Relaxed structures: ScAuGe

The Sc and Ge atoms of ScAuGe were arranged in different patterns on the sites that they share. All patterns used one cell of 12 atoms with 8 of these sites, and the atoms and the lattice relaxed.

ScAuGe (P42/mmc), relaxed in PBE (Quantum ESPRESSO):
{"group": "P4_2/mmc", "cell": {"a": 4.236, "c": 7.237}, "sites": [["Au", "2d", 0, 0.5, 0.5], ["Ge", "2e", 0, 0, 0.25], ["Sc", "2f", 0.5, 0.5, 0.25]]}

ScAuGe (P42/mmc), relaxed in PBEsol (VASP):
{"group": "P4_2/mmc", "cell": {"a": 4.198, "c": 7.048}, "sites": [["Au", "2d", 0, 0.5, 0.5], ["Ge", "2e", 0, 0, 0.25], ["Sc", "2f", 0.5, 0.5, 0.25]]}

ScAuGe (P4222), relaxed in PBE (Quantum ESPRESSO):
{"group": "P4_222", "cell": {"a": 6.433, "c": 6.386}, "sites": [["Au", "4o", 0.2514, 0.2514, 0.75], ["Ge", "2a", 0, 0, 0], ["Ge", "2c", 0, 0.5, 0], ["Sc", "2b", 0.5, 0.5, 0], ["Sc", "2d", 0, 0.5, 0.5]]}

ScAuGe (P4222), relaxed in PBEsol (VASP):
{"group": "P4_222", "cell": {"a": 6.328, "c": 6.304}, "sites": [["Au", "4o", 0.2498, 0.2498, 0.75], ["Ge", "2a", 0, 0, 0], ["Ge", "2c", 0, 0.5, 0], ["Sc", "2b", 0.5, 0.5, 0], ["Sc", "2d", 0, 0.5, 0.5]]}

ScAuGe (P4/nmm), relaxed in PBE (Quantum ESPRESSO):
{"group": "P4/nmm", "origin": 2, "cell": {"a": 4.754, "c": 5.887}, "sites": [["Au", "2c", 0.25, 0.25, 0.7403], ["Ge", "2a", 0.25, 0.75, 0], ["Sc", "2b", 0.25, 0.75, 0.5]]}

ScAuGe (P4/nmm), relaxed in PBEsol (VASP):
{"group": "P4/nmm", "origin": 2, "cell": {"a": 4.661, "c": 5.848}, "sites": [["Au", "2c", 0.25, 0.25, 0.7439], ["Ge", "2a", 0.25, 0.75, 0], ["Sc", "2b", 0.25, 0.75, 0.5]]}
